Relaxed structures: YGaI4

One point defect at a time was put into YGaI4: Y-on-Ga antisite; I vacancy (next to 2 Ga and 1 Y); O interstitial. The perfect cell has 36 atoms. Its lattice was held, and the atoms relaxed.

A neutral Y-on-Ga antisite in YGaI4 (C2/m), 36-atom cell, spin-polarized, relaxed in r2SCAN+rVV10:
{"group": "C2/m", "cell": {"a": 16.011, "b": 13.203, "c": 15.618, "beta": 119.55}, "sites": [["Ga", "2d", 0, 0.5, 0.5], ["Ga", "4g", 0, 0.3476, 0], ["Ga", "4h", 0, 0.1709, 0.5], ["I", "4i", 0.0962, 0, 0.2272], ["I", "4i", 0.1171, 0.5, 0.7433], ["I", "4i", 0.1514, 0, 0.5284], ["I", "4i", 0.1613, 0.5, 0.0309], ["I", "8j", 0.1081, 0.3351, 0.2383], ["I", "8j", 0.1132, 0.17, 0.7413], ["I", "8j", 0.1453, 0.1603, 0.0224], ["I", "8j", 0.1634, 0.3371, 0.5335], ["Y", "2a", 0, 0, 0], ["Y", "4i", 0.2496, 0, 0.7478], ["Y", "8j", 0.2477, 0.1682, 0.2515]]}

A neutral Y-on-Ga antisite in YGaI4 (C2/m), 36-atom cell, spin-polarized, relaxed in rVV10:
{"group": "C2/m", "cell": {"a": 15.909, "b": 13.324, "c": 15.534, "beta": 118.36}, "sites": [["Ga", "2a", 0, 0, 0], ["Ga", "4g", 0, 0.3282, 0], ["Ga", "4h", 0, 0.1536, 0.5], ["I", "4i", 0.094, 0.5, 0.7286], ["I", "4i", 0.1159, 0, 0.246], ["I", "4i", 0.1539, 0.5, 0.0275], ["I", "4i", 0.1648, 0, 0.5313], ["I", "8j", 0.1069, 0.1652, 0.7411], ["I", "8j", 0.1125, 0.3296, 0.2434], ["I", "8j", 0.1471, 0.3397, 0.5217], ["I", "8j", 0.1658, 0.1627, 0.033], ["Y", "2d", 0, 0.5, 0.5], ["Y", "4i", 0.2498, 0.5, 0.2472], ["Y", "8j", 0.2474, 0.3324, 0.7514]]}

A neutral I vacancy (next to 2 Ga and 1 Y) in YGaI4 (C2/m), 36-atom cell, spin-polarized, relaxed in r2SCAN+rVV10:
35
Lattice="4.196 -6.6013 6.8179 -4.196 -6.6013 -6.8179 11.4118 -6.6013 -7.3805" pbc="T T T"
Ga 5.672 -11.19 -10.642
I 10.172 -13.203 -9.078
I 2.644 -11.044 -9.107
I 6.281 -8.815 -8.481
Y 11.403 -15.415 -7.329
Y 11.403 -10.99 -7.329
Y 3.601 -8.818 -7.162
I 8.825 -6.601 -6.033
I 0.956 -8.874 -5.817
I 8.859 -15.683 -5.71
I 8.859 -10.722 -5.71
I 12.542 -17.632 -5.525
I 12.542 -8.773 -5.525
I 12.391 -13.203 -5.435
I 4.62 -11.119 -5.361
I 4.493 -6.601 -5.202
Ga 9.868 -8.614 -3.824
Ga 9.646 -13.203 -3.715
Ga 1.595 -6.601 -3.685
Ga 1.828 -10.933 -3.484
I 6.84 -8.76 -2.289
I 6.803 -13.203 -2.231
I -0.981 -10.978 -1.914
I -0.981 -2.225 -1.914
I 10.477 -10.989 -1.663
I 2.683 -13.203 -1.446
I 2.574 -8.713 -1.423
I 2.574 -4.49 -1.423
Y 7.797 -10.986 -0.344
Y 7.388 -6.601 -0.224
Y 0.054 -13.203 -0.058
I 5.152 -10.93 1.001
I 4.938 -6.601 1.222
I 8.816 -8.685 1.457
Ga 6.024 -8.871 3.333

A neutral I vacancy (next to 2 Ga and 1 Y) in YGaI4 (C2/m), 36-atom cell, spin-polarized, relaxed in rVV10:
35
Lattice="4.101 -6.6621 6.816 -4.101 -6.6621 -6.816 11.4157 -6.6621 -7.5398" pbc="T T T"
Ga 5.71 -11.259 -10.755
I 10.181 -13.324 -9.301
I 2.682 -11.157 -9.186
I 6.352 -8.915 -8.577
Y 11.4 -15.554 -7.503
Y 11.4 -11.094 -7.503
Y 3.658 -8.896 -7.234
I 8.785 -6.662 -6.196
I 8.8 -15.765 -5.927
I 8.8 -10.883 -5.927
I 0.997 -8.971 -5.87
I 12.398 -13.324 -5.582
I 4.708 -11.221 -5.416
I 4.594 -6.662 -5.275
Ga 9.602 -13.324 -3.882
Ga 9.811 -8.727 -3.939
Ga 1.63 -6.662 -3.696
Ga 1.895 -11.041 -3.51
I 6.783 -8.829 -2.37
I 6.727 -13.324 -2.313
I -0.993 -11.084 -1.939
I -0.993 -2.24 -1.939
I 10.453 -11.071 -1.761
I 2.716 -13.324 -1.406
I 2.613 -8.782 -1.409
I 2.613 -4.542 -1.409
Y 7.759 -11.09 -0.418
Y 7.349 -6.662 -0.277
Y 0.041 -13.324 -0.049
I 5.098 -11.015 0.946
I 4.882 -6.662 1.181
I 8.809 -8.766 1.4
I 1.129 -11.121 1.875
I 1.129 -2.203 1.875
Ga 5.996 -8.945 3.306

A neutral O interstitial in YGaI4 (C2/m), 36-atom cell, relaxed in r2SCAN+rVV10:
37
Lattice="4.196 -6.6013 6.8179 -4.196 -6.6013 -6.8179 11.4118 -6.6013 -7.3805" pbc="T T T"
Ga 7.36 -11.002 -9.448
I 2.556 -11.002 -9.18
O 9.024 -11.002 -8.915
I 6.235 -13.169 -8.646
I 6.235 -8.836 -8.646
Y 10.712 -11.002 -7.842
Y 11.281 -15.375 -7.366
Y 11.281 -6.629 -7.366
Y 3.341 -8.851 -7.189
I 8.705 -15.474 -5.981
I 8.705 -6.531 -5.981
I 12.105 -13.028 -5.676
I 8.413 -11.002 -5.741
I 12.105 -8.976 -5.676
I 0.892 -8.844 -5.669
I 4.714 -6.741 -5.48
I 4.503 -11.002 -5.367
I 12.284 -17.604 -5.266
Ga 9.469 -13.184 -4.039
Ga 9.469 -8.821 -4.039
Ga 2.079 -6.714 -3.35
Ga 1.826 -11.002 -3.318
I -0.823 -7.035 -2.284
I 6.654 -13.18 -2.203
I 6.654 -8.825 -2.203
I -1.027 -11.002 -1.89
I 10.374 -11.002 -1.783
I 2.31 -4.401 -1.352
I 2.643 -13.047 -1.051
I 2.643 -8.958 -1.051
Y 7.537 -6.552 -0.371
Y 7.798 -11.002 -0.333
I 5.088 -6.559 1.149
I 8.91 -8.662 1.338
I 5.368 -11.002 1.38
Ga 6.275 -8.689 3.467
I 3.373 -8.368 4.534

A neutral O interstitial in YGaI4 (C2/m), 36-atom cell, relaxed in rVV10:
37
Lattice="4.101 -6.6621 6.816 -4.101 -6.6621 -6.816 11.4157 -6.6621 -7.5398" pbc="T T T"
Ga 7.379 -11.103 -9.627
I 2.595 -11.103 -9.288
O 9.072 -11.103 -9.075
I 6.291 -13.309 -8.694
I 6.291 -8.898 -8.694
Y 10.765 -11.103 -7.978
Y 11.272 -15.517 -7.545
Y 11.272 -6.69 -7.545
Y 3.375 -8.935 -7.268
I 8.702 -15.667 -6.097
I 8.702 -6.54 -6.097
I 8.416 -11.103 -5.889
I 12.15 -13.165 -5.825
I 12.15 -9.042 -5.825
I 0.902 -8.916 -5.738
I 12.322 -17.766 -5.462
I 4.771 -6.809 -5.54
I 4.542 -11.103 -5.415
Ga 9.459 -13.321 -4.127
Ga 9.459 -8.885 -4.127
Ga 1.822 -11.103 -3.403
Ga 2.142 -6.799 -3.388
I 6.585 -13.302 -2.306
I 6.585 -8.905 -2.306
I -0.839 -7.108 -2.315
I -1.08 -11.103 -1.92
I 10.349 -11.103 -1.847
I 2.371 -4.441 -1.349
I 2.665 -13.151 -1.063
I 2.665 -9.056 -1.063
Y 7.476 -6.61 -0.452
Y 7.737 -11.103 -0.412
I 5.003 -6.629 1.078
I 5.301 -11.103 1.316
I 8.872 -8.736 1.276
Ga 6.243 -8.746 3.428
I 3.262 -8.436 4.501
